Relaxed structures: NbIr3

The amount of Ag in NbIr3 was varied, by putting it in place of one Nb atom in cells of 32 and 16 atoms. In each cell the atoms and the lattice relaxed.

NbIr3 (Pm-3m), relaxed in LDA (Quantum ESPRESSO):
{"group": "Pm-3m", "cell": {"a": 3.861}, "sites": [["Ir", "3c", 0, 0.5, 0.5], ["Nb", "1a", 0, 0, 0]]}

Ag substituting for Nb in NbIr3 (Pm-3m), 12.5% Ag, relaxed in r2SCAN (VASP):
{"group": "Pm-3m", "cell": {"a": 7.81}, "sites": [["Ag", "1a", 0, 0, 0], ["Ir", "12i", 0, 0.2528, 0.2528], ["Ir", "12j", 0.2506, 0.2506, 0.5], ["Nb", "1b", 0.5, 0.5, 0.5], ["Nb", "3c", 0, 0.5, 0.5], ["Nb", "3d", 0, 0, 0.5]]}

Ag substituting for Nb in NbIr3 (Pm-3m), 12.5% Ag, relaxed in PBEsol (GPAW):
{"group": "Pm-3m", "cell": {"a": 7.758}, "sites": [["Ag", "1a", 0, 0, 0], ["Ir", "12i", 0, 0.2525, 0.2525], ["Ir", "12j", 0.2506, 0.2506, 0.5], ["Nb", "1b", 0.5, 0.5, 0.5], ["Nb", "3c", 0, 0.5, 0.5], ["Nb", "3d", 0, 0, 0.5]]}

Ag substituting for Nb in NbIr3 (Pm-3m), 12.5% Ag, relaxed in BEEF-vdW (VASP):
{"group": "Pm-3m", "cell": {"a": 7.866}, "sites": [["Ag", "1a", 0, 0, 0], ["Ir", "12i", 0, 0.2532, 0.2532], ["Ir", "12j", 0.2507, 0.2507, 0.5], ["Nb", "1b", 0.5, 0.5, 0.5], ["Nb", "3c", 0, 0.5, 0.5], ["Nb", "3d", 0, 0, 0.5]]}

Ag substituting for Nb in NbIr3 (Pm-3m), 25% Ag, relaxed in r2SCAN (VASP):
{"group": "Im-3m", "cell": {"a": 7.81}, "sites": [["Ag", "2a", 0, 0, 0], ["Ir", "24h", 0, 0.2518, 0.2518], ["Nb", "6b", 0, 0, 0.5]]}

Ag substituting for Nb in NbIr3 (Pm-3m), 25% Ag, relaxed in PBEsol (GPAW):
{"group": "Im-3m", "cell": {"a": 7.757}, "sites": [["Ag", "2a", 0, 0, 0], ["Ir", "24h", 0, 0.2518, 0.2518], ["Nb", "6b", 0, 0, 0.5]]}

Ag substituting for Nb in NbIr3 (Pm-3m), 25% Ag, relaxed in BEEF-vdW (VASP):
{"group": "Im-3m", "cell": {"a": 7.871}, "sites": [["Ag", "2a", 0, 0, 0], ["Ir", "24h", 0, 0.2524, 0.2524], ["Nb", "6b", 0, 0, 0.5]]}

Ag substituting for Nb in NbIr3 (Pm-3m), 25% Ag, relaxed in LDA (Quantum ESPRESSO):
{"group": "Im-3m", "cell": {"a": 7.72}, "sites": [["Ag", "2a", 0, 0, 0], ["Ir", "24h", 0, 0.2517, 0.2517], ["Nb", "6b", 0, 0, 0.5]]}
